Relaxed structures: Nb2WMoS8

A uniaxial stress strained Nb2WMoS8 along [001]. Positive strain is tensile. Indices refer to the conventional cell of the ordered crystal (Cm). The atoms and the rest of the lattice relaxed, so that the only stress is the imposed one.

Nb2WMoS8 (Cm), relaxed in PBE+D3(BJ) (VASP):
{"group": "Cm", "cell": {"a": 24.455, "b": 3.232, "c": 5.602, "beta": 103.13}, "sites": [["Mo", "2a", 0.3749, 0, 0.0391], ["Nb", "2a", 0.1251, 0, 0.4535], ["Nb", "2a", 0.3749, 0.5, 0.5449], ["S", "2a", 0.0587, 0.5, 0.2215], ["S", "2a", 0.0604, 0, 0.7326], ["S", "2a", 0.1899, 0, 0.8614], ["S", "2a", 0.1914, 0.5, 0.3531], ["S", "2a", 0.3091, 0, 0.6473], ["S", "2a", 0.3102, 0.5, 0.1386], ["S", "2a", 0.4395, 0.5, 0.2671], ["S", "2a", 0.4408, 0, 0.7781], ["W", "2a", 0.1251, 0.5, 0.9629]]}

Nb2WMoS8 (Cm), relaxed in LDA (SIESTA):
{"group": "Cm", "cell": {"a": 24.208, "b": 3.212, "c": 5.569, "beta": 103.19}, "sites": [["Mo", "2a", 0.3748, 0, 0.0392], ["Nb", "2a", 0.1251, 0, 0.4537], ["Nb", "2a", 0.375, 0.5, 0.5446], ["S", "2a", 0.0582, 0.5, 0.2204], ["S", "2a", 0.0599, 0, 0.7325], ["S", "2a", 0.1904, 0, 0.8621], ["S", "2a", 0.1918, 0.5, 0.3531], ["S", "2a", 0.3085, 0, 0.6468], ["S", "2a", 0.3096, 0.5, 0.1381], ["S", "2a", 0.4401, 0.5, 0.2677], ["S", "2a", 0.4414, 0, 0.779], ["W", "2a", 0.1251, 0.5, 0.9627]]}

Nb2WMoS8 (Cm), -1.5% uniaxial strain along [001], relaxed in PBE+D3(BJ) (VASP):
{"group": "Cm", "cell": {"a": 24.462, "b": 3.243, "c": 5.518, "beta": 102.91}, "sites": [["Mo", "2a", 0.3748, 0, 0.0385], ["Nb", "2a", 0.1251, 0, 0.454], ["Nb", "2a", 0.3749, 0.5, 0.5441], ["S", "2a", 0.0585, 0.5, 0.2237], ["S", "2a", 0.0602, 0, 0.7342], ["S", "2a", 0.1901, 0, 0.8631], ["S", "2a", 0.1916, 0.5, 0.3556], ["S", "2a", 0.3088, 0, 0.6449], ["S", "2a", 0.3099, 0.5, 0.1366], ["S", "2a", 0.4398, 0.5, 0.2654], ["S", "2a", 0.441, 0, 0.7761], ["W", "2a", 0.1251, 0.5, 0.9638]]}

Nb2WMoS8 (Cm), -1.5% uniaxial strain along [001], relaxed in LDA (SIESTA):
{"group": "Cm", "cell": {"a": 24.224, "b": 3.223, "c": 5.486, "beta": 102.95}, "sites": [["Mo", "2a", 0.3748, 0, 0.0393], ["Nb", "2a", 0.1251, 0, 0.4537], ["Nb", "2a", 0.3749, 0.5, 0.5445], ["S", "2a", 0.058, 0.5, 0.2221], ["S", "2a", 0.0597, 0, 0.7336], ["S", "2a", 0.1906, 0, 0.8631], ["S", "2a", 0.1921, 0.5, 0.3551], ["S", "2a", 0.3083, 0, 0.6451], ["S", "2a", 0.3093, 0.5, 0.1368], ["S", "2a", 0.4403, 0.5, 0.2664], ["S", "2a", 0.4416, 0, 0.7774], ["W", "2a", 0.1252, 0.5, 0.9629]]}

Nb2WMoS8 (Cm), -3% uniaxial strain along [001], relaxed in PBE+D3(BJ) (VASP):
{"group": "Cm", "cell": {"a": 24.468, "b": 3.256, "c": 5.434, "beta": 102.68}, "sites": [["Mo", "2a", 0.3748, 0, 0.0381], ["Nb", "2a", 0.1251, 0, 0.4542], ["Nb", "2a", 0.3749, 0.5, 0.5437], ["S", "2a", 0.0583, 0.5, 0.2258], ["S", "2a", 0.06, 0, 0.7357], ["S", "2a", 0.1903, 0, 0.8647], ["S", "2a", 0.1919, 0.5, 0.358], ["S", "2a", 0.3086, 0, 0.6428], ["S", "2a", 0.3097, 0.5, 0.1347], ["S", "2a", 0.44, 0.5, 0.2637], ["S", "2a", 0.4412, 0, 0.7741], ["W", "2a", 0.1252, 0.5, 0.9644]]}

Nb2WMoS8 (Cm), -3% uniaxial strain along [001], relaxed in LDA (SIESTA):
{"group": "Cm", "cell": {"a": 24.239, "b": 3.236, "c": 5.402, "beta": 102.71}, "sites": [["Mo", "2a", 0.3748, 0, 0.0392], ["Nb", "2a", 0.1251, 0, 0.4535], ["Nb", "2a", 0.3749, 0.5, 0.5444], ["S", "2a", 0.0578, 0.5, 0.224], ["S", "2a", 0.0596, 0, 0.7348], ["S", "2a", 0.1908, 0, 0.8644], ["S", "2a", 0.1923, 0.5, 0.3572], ["S", "2a", 0.3081, 0, 0.6431], ["S", "2a", 0.3091, 0.5, 0.1352], ["S", "2a", 0.4405, 0.5, 0.2651], ["S", "2a", 0.4418, 0, 0.7756], ["W", "2a", 0.1252, 0.5, 0.9633]]}

Nb2WMoS8 (Cm), -4.5% uniaxial strain along [001], relaxed in PBE+D3(BJ) (VASP):
{"group": "Cm", "cell": {"a": 24.473, "b": 3.272, "c": 5.35, "beta": 102.44}, "sites": [["Mo", "2a", 0.3748, 0, 0.0383], ["Nb", "2a", 0.1251, 0, 0.4539], ["Nb", "2a", 0.3749, 0.5, 0.5442], ["S", "2a", 0.0581, 0.5, 0.2275], ["S", "2a", 0.0598, 0, 0.7368], ["S", "2a", 0.1905, 0, 0.8658], ["S", "2a", 0.1921, 0.5, 0.3597], ["S", "2a", 0.3084, 0, 0.6412], ["S", "2a", 0.3095, 0.5, 0.1335], ["S", "2a", 0.4402, 0.5, 0.2625], ["S", "2a", 0.4414, 0, 0.7725], ["W", "2a", 0.1252, 0.5, 0.9642]]}

Nb2WMoS8 (Cm), -4.5% uniaxial strain along [001], relaxed in LDA (SIESTA):
{"group": "Cm", "cell": {"a": 24.247, "b": 3.252, "c": 5.319, "beta": 102.47}, "sites": [["Mo", "2a", 0.3748, 0, 0.0399], ["Nb", "2a", 0.1251, 0, 0.4524], ["Nb", "2a", 0.3749, 0.5, 0.5457], ["S", "2a", 0.0576, 0.5, 0.2252], ["S", "2a", 0.0594, 0, 0.7354], ["S", "2a", 0.1909, 0, 0.8648], ["S", "2a", 0.1925, 0.5, 0.3584], ["S", "2a", 0.3079, 0, 0.642], ["S", "2a", 0.3089, 0.5, 0.1347], ["S", "2a", 0.4407, 0.5, 0.2644], ["S", "2a", 0.442, 0, 0.7745], ["W", "2a", 0.1252, 0.5, 0.9626]]}

Nb2WMoS8 (Cm), -4.5% uniaxial strain along [001], other dimensions held, relaxed in PBE+D3(BJ) (VASP):
{"group": "Cm", "cell": {"a": 24.399, "b": 3.232, "c": 5.35, "beta": 102.56}, "sites": [["Mo", "2a", 0.3748, 0, 0.0385], ["Nb", "2a", 0.1251, 0, 0.4538], ["Nb", "2a", 0.3749, 0.5, 0.5441], ["S", "2a", 0.0576, 0.5, 0.2255], ["S", "2a", 0.0593, 0, 0.7348], ["S", "2a", 0.191, 0, 0.8654], ["S", "2a", 0.1926, 0.5, 0.3597], ["S", "2a", 0.3079, 0, 0.6413], ["S", "2a", 0.309, 0.5, 0.1339], ["S", "2a", 0.4407, 0.5, 0.2645], ["S", "2a", 0.4419, 0, 0.7744], ["W", "2a", 0.1252, 0.5, 0.9641]]}

Nb2WMoS8 (Cm), -4.5% uniaxial strain along [001], other dimensions held, relaxed in LDA (SIESTA):
{"group": "Cm", "cell": {"a": 24.154, "b": 3.212, "c": 5.319, "beta": 102.6}, "sites": [["Mo", "2a", 0.3748, 0, 0.0399], ["Nb", "2a", 0.1251, 0, 0.4528], ["Nb", "2a", 0.375, 0.5, 0.5453], ["S", "2a", 0.057, 0.5, 0.2234], ["S", "2a", 0.0588, 0, 0.7334], ["S", "2a", 0.1915, 0, 0.8648], ["S", "2a", 0.1931, 0.5, 0.3587], ["S", "2a", 0.3073, 0, 0.6418], ["S", "2a", 0.3084, 0.5, 0.1347], ["S", "2a", 0.4413, 0.5, 0.2663], ["S", "2a", 0.4426, 0, 0.7764], ["W", "2a", 0.1252, 0.5, 0.9625]]}
